Crystal record: Pb3Cr2O6 (R-3c)

The starting structure is that of Ca3Co2O6 (R-3c), with Co replaced by Cr, and Ca replaced by Pb.

VASP relaxed the atoms and the lattice in PBE+U, with PBE PAW potentials (O, Cr_pv, Pb_d), a 520 eV cutoff, Gaussian smearing of 0.05 eV, U = 3.7 eV on Cr d and 3×3×3 k-points along the computed cell's own vectors. r2SCAN was run once at that geometry, with no U, from the same starting spins. Its potential for Cr has the 3p shell in the core. The spins are collinear and spin–orbit coupling is left out, so no moment has an orbital part. An atom's moment is the part within a sphere round it, so the atoms' moments needn't add up to the cell's. In a test, such moments on V to Ni lay typically 0.2 to 0.4 μB from measured ordered moments. In a test, a search of spin orders like the one below ended with antiparallel spins for three in four known antiferromagnets, and with parallel ones for seven in eight ferromagnets.

Computing times, on virtual CPUs of a shared server
Method | k-points | Work | Runs | Total CPU time
PBE+U (VASP) | 3×3×3 | 1 cell of 22 atoms, relaxed | 6 | 55 min
r2SCAN (VASP) | 3×3×3 | 1 cell of 22 atoms, fixed geometry | 1 | 20 min
A total includes any relaxation, mostly from another method's geometry, and further runs for band edges, spin states, other properties or references, whose cells and meshes can differ.

The PBE+U formation energy is against the pure elements, each relaxed by the same method but with no U on Cr. It includes the fitted corrections of Wang et al. (2021) that the Materials Project uses: −0.687 eV for each O and −1.999 eV for each Cr. In a test on known compounds, such values lay typically 0.05 eV per atom from measured enthalpies, and over 0.18 in one case of ten. It doesn't show whether the crystal is stable against other compounds.

The crystal is trigonal (R-3c). Its 22-atom cell in JSON:
{"lattice_angstrom": [[5.1144, 2.9528, 3.6051], [-5.1144, 2.9528, 3.6051], [0.0, -5.9056, 3.6051]], "species": ["O", "O", "O", "O", "O", "O", "O", "O", "O", "O", "O", "O", "Cr", "Cr", "Cr", "Cr", "Pb", "Pb", "Pb", "Pb", "Pb", "Pb"], "fractional": [[0.7933, 0.5024, 0.5743], [0.5743, 0.7933, 0.5024], [0.5024, 0.5743, 0.7933], [0.9976, 0.7067, 0.9257], [0.9257, 0.9976, 0.7067], [0.7067, 0.9257, 0.9976], [0.2067, 0.4976, 0.4257], [0.4257, 0.2067, 0.4976], [0.4976, 0.4257, 0.2067], [0.0024, 0.2933, 0.0743], [0.2933, 0.0743, 0.0024], [0.0743, 0.0024, 0.2933], [0.0, 0.0, 0.0], [0.5, 0.5, 0.5], [0.25, 0.25, 0.25], [0.75, 0.75, 0.75], [0.5786, 0.25, 0.9214], [0.25, 0.9214, 0.5786], [0.9214, 0.5786, 0.25], [0.4214, 0.75, 0.0786], [0.0786, 0.4214, 0.75], [0.75, 0.0786, 0.4214]]}

Spin moments in μB, in the same order of atoms:
PBE+U: 0.00 0.00 0.00 0.00 0.00 0.00 0.00 0.00 0.00 0.00 0.00 0.00 2.92 2.92 −2.91 −2.91 0.00 0.00 0.00 0.00 0.00 0.00
r2SCAN: 0.00 0.00 0.00 0.00 0.00 0.00 0.00 0.00 0.00 0.00 0.00 0.00 2.83 2.83 −2.81 −2.81 0.00 0.00 0.00 0.00 0.00 0.00

Property | Method and value
Net spin moment of the 22-atom cell | PBE+U gives 0.00 μB, r2SCAN gives 0.00 μB
Formation energy | PBE+U gives −1.754 eV/atom
Volume | PBE+U gives 14.85 Å³ per atom

In PBE+U the state given has antiparallel spins that cancel, and a gap at the computed k-points. Its spins started with sizes of 4 μB on Cr. The crystal was first relaxed from a start with parallel spins, and two other patterns of signs were then tried at that geometry. The lower lay 36 meV per atom of Cr below the first state, so it was relaxed in its turn and is the one given. The first had parallel spins, with a net moment of 12.00 μB for this cell. An order that wasn't tried may lie lower. The relaxation kept the symmetry of the atoms and their starting spins. Any distortions of under 0.02 Å were then averaged out.